Cs2AuCl (R3m)

Cs2AuCl was built from Cs2AuI (R3m) by replacing I by Cl.

Method
Structure relaxed by HSE06 in the program VASP. Relaxed separately: r2SCAN (VASP), the machine-learned potential PET-MAD-S 1.6 and SCAN+rVV10 (VASP).

Computing times, on virtual CPUs of a shared Intel Xeon server
Method | k-points | One run
HSE06 (VASP) | 3×3×3 | 4.2 min on 1 CPU
r2SCAN (VASP) | 7×7×7 | 2.7 min on 1 CPU
SCAN+rVV10 (VASP) | 7×7×7 | 3.5 min on 1 CPU
RS-DDH (VASP) | 4×4×4 | 1.9 min on 8 CPUs
PET-MAD-S 1.6 | n/a | under 1 s on 1 CPU
One run is the wall time to compute the 4-atom cell from scratch, at fixed geometry with those k-points, plus any analysis of its bands, orbitals and charges, which differs between methods. One run of RS-DDH (VASP) leaves out the run for its permittivity. Semilocal runs correct the energies, forces and stresses of HSE06 (VASP) for a coarse k-mesh, and a single run's time leaves them out.

SCAN+rVV10 is the meta-GGA SCAN with nonlocal correlation for dispersion forces. SCAN+rVV10 typically makes a semiconductor's gap 0.8 eV too narrow. The HSE06 k-mesh is coarse, which can put its gap about 0.05 eV off.

Structure
Trigonal, R3m (No. 160, hexagonal axes), with a = 4.959 Å, c = 26.542 Å
Cl 3a (0, 0, 0.5792)
Cs 3a (0, 0, 0.9917), 3a (0, 0, 0.8327)
Au 3a (0, 0, 0.4119)

Properties
Band gap (eV): HSE06 gives 3.27, r2SCAN gives 3.13, SCAN+rVV10 gives 3.25
Formation energy (eV/atom): HSE06 gives −1.137, r2SCAN gives −1.251, PET-MAD-S 1.6 gives −1.250, SCAN+rVV10 gives −1.282
Volume per atom (Å³): HSE06 gives 47.11, r2SCAN gives 45.11, PET-MAD-S 1.6 gives 44.24, SCAN+rVV10 gives 43.13
Bulk modulus (GPa): PET-MAD-S 1.6 gives 12
Harmonic-mean electron mass (m_e): r2SCAN gives 0.453, SCAN+rVV10 gives 0.443
Harmonic-mean hole mass (m_e): r2SCAN gives 4.44
Shear modulus (GPa): PET-MAD-S 1.6 gives 5
Debye temperature from elasticity (K): PET-MAD-S 1.6 gives 94
Highest TO phonon at Γ (cm⁻¹): r2SCAN gives 115, PET-MAD-S 1.6 gives 114

In HSE06 the gap is indirect; the valence edge is mainly Au s. The hybrid RS-DDH in the program VASP disagrees on the band gap, giving 4.37 eV.

Stability
At 0 K, PBEsol in the program Quantum ESPRESSO finds no imaginary vibration at the zone centre.